Ni4In5Ga3 (P-43m)

Ni4In5Ga3 was built from PtIn2 (Fm-3m) by replacing 37.5% of the In by Ga in an ordered pattern, then replacing Pt by Ni.

Structure relaxed by r2SCAN in a DFT program. Relaxed separately: the machine-learned potential MACE-MPA-0.

Computing times, on virtual CPUs of a shared Intel Xeon (Granite Rapids) server
Method | k-points | One run
r2SCAN | 5×5×5 | 90 s on 1 CPU
r2SCAN (second run) | 5×5×5 | 32 s on 1 CPU
MACE-MPA-0 | n/a | under 1 s on 1 CPU
One run is the wall time to compute the 12-atom cell from scratch, at fixed geometry with those k-points, plus any analysis of its bands, orbitals and charges, which differs between methods.

The properties listed below are for a state with no moment on Ni. The density of states is a broadened average over interpolated bands, and can be 20% or more from the value at the Fermi level itself.

{"space_group": "P-43m (No. 215)", "abc_angstrom": [5.981, 5.981, 5.981], "angles": [90, 90, 90], "sites": [["Ga", "3c", 0, 0.5, 0.5], ["In", "1a", 0, 0, 0], ["In", "3d", 0, 0, 0.5], ["In", "1b", 0.5, 0.5, 0.5], ["Ni", "4e", 0.256, 0.256, 0.256]]}

At 0 K, MACE-MPA-0 finds no imaginary vibration at the zone centre.

Formation energy (eV/atom): r2SCAN gives −0.192, MACE-MPA-0 gives −0.164
Volume per atom (Å³): r2SCAN gives 17.83, MACE-MPA-0 gives 18.63
Bulk modulus (GPa): MACE-MPA-0 gives 77
Density of states within 0.4 eV of E_F (states/eV per atom): r2SCAN gives 0.38

It has no band gap in r2SCAN, and the states at the Fermi level are mainly Ni d, In p and Ga p. With 7×7×7 k-points in place of 5×5×5, r2SCAN gives a density of states within 0.4 eV of E_F of 0.44 states/eV per atom.